Relaxed structures: NbMo7

One point defect at a time was put into NbMo7: Nb vacancy; Mo-on-Nb antisite; Mo vacancy (site 3 of 3). The perfect cell has 32 atoms. Its lattice was held, and the atoms relaxed.

NbMo7 (R-3m), relaxed in r2SCAN:
{"group": "R-3m", "cell": {"a": 8.952, "c": 10.976}, "sites": [["Mo", "6c", 0, 0, 0.3764], ["Mo", "18h", 0.0014, 0.5007, 0.3746], ["Mo", "18h", 0.0016, 0.5008, 0.1245], ["Nb", "6c", 0, 0, 0.1266]]}

NbMo7 (R-3m), relaxed in PBEsol:
{"group": "R-3m", "cell": {"a": 8.891, "c": 10.896}, "sites": [["Mo", "6c", 0, 0, 0.3762], ["Mo", "18h", 0.0013, 0.5006, 0.3746], ["Mo", "18h", 0.0014, 0.5007, 0.1246], ["Nb", "6c", 0, 0, 0.1265]]}

A neutral Nb vacancy in NbMo7 (R-3m), 32-atom cell, relaxed in r2SCAN:
{"group": "R3m", "cell": {"a": 8.952, "c": 21.951}, "sites": [["Mo", "3a", 0, 0, 0.1869], ["Mo", "3a", 0, 0, 0.3113], ["Mo", "3a", 0, 0, 0.6885], ["Mo", "3a", 0, 0, 0.8117], ["Mo", "9b", 0.0002, 0.5001, 0.3136], ["Mo", "9b", 0.0019, 0.501, 0.9378], ["Mo", "9b", 0.002, 0.501, 0.6879], ["Mo", "9b", 0.0059, 0.503, 0.8114], ["Mo", "9b", 0.1671, 0.3341, 0.8956], ["Mo", "9b", 0.1675, 0.335, 0.3955], ["Mo", "9b", 0.1681, 0.3362, 0.7704], ["Mo", "9b", 0.1682, 0.3365, 0.5207], ["Nb", "3a", 0, 0, 0.4363], ["Nb", "3a", 0, 0, 0.563], ["Nb", "3a", 0, 0, 0.9408]]}

A neutral Nb vacancy in NbMo7 (R-3m), 32-atom cell, relaxed in PBEsol:
{"group": "R3m", "cell": {"a": 8.891, "c": 21.793}, "sites": [["Mo", "3a", 0, 0, 0.1868], ["Mo", "3a", 0, 0, 0.3114], ["Mo", "3a", 0, 0, 0.6884], ["Mo", "3a", 0, 0, 0.8118], ["Mo", "9b", 0, 0.5, 0.3135], ["Mo", "9b", 0.0016, 0.5008, 0.9377], ["Mo", "9b", 0.0023, 0.5011, 0.6879], ["Mo", "9b", 0.0055, 0.5027, 0.8115], ["Mo", "9b", 0.167, 0.3341, 0.8956], ["Mo", "9b", 0.1675, 0.3349, 0.3956], ["Mo", "9b", 0.168, 0.336, 0.5207], ["Mo", "9b", 0.1682, 0.3364, 0.7703], ["Nb", "3a", 0, 0, 0.4364], ["Nb", "3a", 0, 0, 0.5629], ["Nb", "3a", 0, 0, 0.9407]]}

A neutral Mo-on-Nb antisite in NbMo7 (R-3m), 32-atom cell, relaxed in r2SCAN:
{"group": "R3m", "cell": {"a": 8.952, "c": 21.951}, "sites": [["Mo", "3a", 0, 0, 0.0631], ["Mo", "3a", 0, 0, 0.1872], ["Mo", "3a", 0, 0, 0.3118], ["Mo", "3a", 0, 0, 0.6885], ["Mo", "3a", 0, 0, 0.8119], ["Mo", "9b", 0.0007, 0.5004, 0.3129], ["Mo", "9b", 0.001, 0.5005, 0.6876], ["Mo", "9b", 0.0023, 0.5011, 0.8125], ["Mo", "9b", 0.0025, 0.5012, 0.9378], ["Mo", "9b", 0.167, 0.3341, 0.7707], ["Mo", "9b", 0.1675, 0.335, 0.3956], ["Mo", "9b", 0.1675, 0.335, 0.8956], ["Mo", "9b", 0.1679, 0.3358, 0.5205], ["Nb", "3a", 0, 0, 0.4364], ["Nb", "3a", 0, 0, 0.5633], ["Nb", "3a", 0, 0, 0.9378]]}

A neutral Mo-on-Nb antisite in NbMo7 (R-3m), 32-atom cell, relaxed in PBEsol:
{"group": "R3m", "cell": {"a": 8.891, "c": 21.793}, "sites": [["Mo", "3a", 0, 0, 0.0631], ["Mo", "3a", 0, 0, 0.1872], ["Mo", "3a", 0, 0, 0.3118], ["Mo", "3a", 0, 0, 0.6884], ["Mo", "3a", 0, 0, 0.812], ["Mo", "9b", 0.0006, 0.5003, 0.3129], ["Mo", "9b", 0.0009, 0.5005, 0.6876], ["Mo", "9b", 0.0021, 0.5011, 0.8125], ["Mo", "9b", 0.0022, 0.5011, 0.9378], ["Mo", "9b", 0.167, 0.334, 0.7707], ["Mo", "9b", 0.1674, 0.3348, 0.3956], ["Mo", "9b", 0.1674, 0.3348, 0.8957], ["Mo", "9b", 0.1678, 0.3355, 0.5205], ["Nb", "3a", 0, 0, 0.4365], ["Nb", "3a", 0, 0, 0.5632], ["Nb", "3a", 0, 0, 0.9377]]}

A neutral Mo vacancy (site 3 of 3) in NbMo7 (R-3m), 32-atom cell, relaxed in r2SCAN:
31
Lattice="4.4759 7.7526 0 4.4759 -7.7526 0 -4.4759 2.5842 -7.3171" pbc="T T T"
Mo -2.233 3.877 -6.86
Mo 0.002 7.748 -6.86
Mo 0 0 -6.845
Mo 0.018 2.567 -5.96
Mo 2.262 6.454 -5.96
Mo 2.232 -1.289 -5.943
Nb 4.417 2.618 -5.941
Nb 0.032 5.15 -5.072
Mo -0.013 -2.566 -5.031
Mo -2.224 1.284 -5.024
Mo 2.216 1.294 -5.031
Mo 2.229 -3.884 -4.12
Mo -0.003 0.002 -4.125
Mo 4.478 0.011 -4.12
Mo 2.253 3.868 -4.114
Mo 2.235 -1.29 -3.202
Mo 0.002 2.572 -3.205
Mo 4.478 2.583 -3.193
Mo 2.249 6.465 -3.205
Nb 4.477 -2.585 -2.274
Mo 2.245 1.29 -2.291
Mo 6.697 1.302 -2.278
Mo 4.481 5.163 -2.291
Nb -0.017 0.01 -1.387
Mo 2.258 3.865 -1.362
Mo 2.229 -3.913 -1.346
Mo 4.503 0.026 -1.346
Mo 4.48 2.582 -0.481
Mo 4.467 -5.151 -0.449
Mo 2.239 -1.293 -0.449
Mo 6.695 -1.293 -0.449

A neutral Mo vacancy (site 3 of 3) in NbMo7 (R-3m), 32-atom cell, relaxed in PBEsol:
31
Lattice="4.4456 7.7 0 4.4456 -7.7 0 -4.4456 2.5667 -7.2642" pbc="T T T"
Mo 0 0 -6.796
Mo -2.218 3.851 -6.811
Mo 0.002 7.695 -6.811
Mo 2.218 -1.281 -5.899
Mo 0.019 2.553 -5.916
Nb 4.388 2.6 -5.9
Mo 2.244 6.407 -5.916
Mo -0.011 -2.551 -4.994
Mo -2.211 1.276 -4.989
Mo 2.204 1.285 -4.994
Nb 0.031 5.116 -5.032
Mo 2.215 -3.856 -4.089
Mo -0.001 0.001 -4.093
Mo 4.447 0.01 -4.089
Mo 2.236 3.842 -4.088
Mo 2.221 -1.282 -3.179
Mo 0.001 2.555 -3.182
Mo 4.447 2.566 -3.17
Mo 2.233 6.421 -3.182
Nb 4.447 -2.568 -2.259
Mo 2.229 1.28 -2.274
Mo 6.653 1.292 -2.258
Mo 4.452 5.129 -2.274
Nb -0.017 0.01 -1.374
Mo 2.241 3.84 -1.353
Mo 2.216 -3.882 -1.339
Mo 4.47 0.022 -1.339
Mo 4.452 2.563 -0.475
Mo 4.434 -5.119 -0.445
Mo 2.224 -1.284 -0.448
Mo 6.65 -1.281 -0.445
